BaLaAuGa (F-43m)

BaLaAuGa was built from CaLaCuGa (F-43m) by replacing Cu by Au, then replacing Ca by Ba.

r2SCAN: meta-GGA DFT (our DFT code), gave the structure
HSE06: hybrid DFT (our DFT code), relaxed for itself
PBEsol: plane-wave DFT (our DFT code), relaxed for itself
PET-OMat-S: machine-learned potential, relaxed for itself

Computing times, on virtual CPUs of a shared AMD EPYC server
Method | k-points | One run
r2SCAN (our DFT code) | 8×8×8 | 32 s on 1 CPU
r2SCAN (GPAW) | 8×8×8 | not given
PBEsol (our DFT code) | 8×8×8 | 21 s on 1 CPU
MS-PBEl (VASP) | 8×8×8 | not given
SCAN (GPAW) | 8×8×8 | not given
HSE06 (our DFT code) | 7×7×7 | 52 s on 4 CPUs
PET-OMat-S | n/a | under 1 s on 1 CPU
One run is the wall time to compute the 4-atom cell from scratch, at fixed geometry with those k-points, plus any analysis of its bands, orbitals and charges, which differs between methods.

The Fermi velocity is from interpolated bands, which at times puts it 10 to 20% too low. HSE06 tends to make a metal's bands too wide and its moments too large, so a GGA is often nearer to measurement. The density of states is a broadened average over interpolated bands, and can be 20% or more from the value at the Fermi level itself.

Cubic, F-43m (No. 216), with a = 7.791 Å
Ba 4a (0, 0, 0)
Au 4c (1/4, 1/4, 1/4)
Ga 4d (1/4, 1/4, 3/4)
La 4b (0, 0, 1/2)

Property | r2SCAN | HSE06 | PBEsol | PET-OMat-S
Formation energy (eV/atom) | −0.559 | −0.507 | −0.480 | −0.514
Volume per atom (Å³) | 29.55 | 29.80 | 28.07 | 30.10
Bulk modulus (GPa) | n/a | 43 | 49 | 43
Density of states at E_F (states/eV per atom) | 0.73 | 0.65 | 0.71 | n/a
Shear modulus (GPa) | n/a | 19 | 18 | 12
Debye temperature from elasticity (K) | n/a | 171 | 163 | 135
Highest phonon at Γ (cm⁻¹) | 112 | 113 | 115 | 112
Mean Fermi velocity (10⁵ m/s) | 4.9 | 5.4 | 5.0 | n/a

It has no band gap in r2SCAN. It has none in HSE06 either.

At 0 K, r2SCAN finds no imaginary vibration at the zone centre.